Computed properties of LiBe2PbGe (P4/nmm)

The starting structure is that of CaBe2Ge2 (P4/nmm), with Ca replaced by Li and half of the Ge replaced by Pb in one ordered arrangement.

Structure relaxed by PBE in the program GPAW. Relaxed separately: the machine-learned potential PET-MAD-S 1.6.

Computing times, on virtual CPUs of a shared server
Method | k-points | One run
PBE (GPAW) | 8×8×3 | 2.5 min on 4 CPUs
PET-MAD-S 1.6 | n/a | under 1 s on 1 CPU
One run is the wall time to compute the 10-atom cell from scratch, at fixed geometry with those k-points, plus any analysis of its bands, orbitals and charges, which differs between methods.

The density of states is a broadened average over interpolated bands, and can be 20% or more from the value at the Fermi level itself.

Property | PBE | PET-MAD-S 1.6
Formation energy (eV/atom) | 0.186 | 0.182
Volume per atom (Å³) | 17.05 | 16.79
Bulk modulus (GPa) | n/a | 57
Density of states at E_F (states/eV per atom) | 0.19 | n/a

It has no band gap in PBE, and the states at the Fermi level are mainly Ge p, Pb p and Be p. With 10×10×4 k-points in place of 8×8×3, PBE gives a density of states at E_F of 0.23 states/eV per atom.

At 0 K, PET-MAD-S 1.6 finds no imaginary vibration in a supercell of 40 atoms. In PBE it is unstable against its elements.

The crystal is tetragonal (P4/nmm). Its primitive cell in extended XYZ format, in Å:
10
Lattice="3.9165 0 0 0 3.9165 0 0 0 11.1184" pbc="T T T"
Li 1.958 0 8.726
Li 0 1.958 2.392
Be 0 1.958 9.723
Be 1.958 0 1.395
Be 1.958 1.958 5.559
Be 0 0 5.559
Ge 1.958 1.958 0
Ge 0 0 0
Pb 1.958 0 3.87
Pb 0 1.958 7.248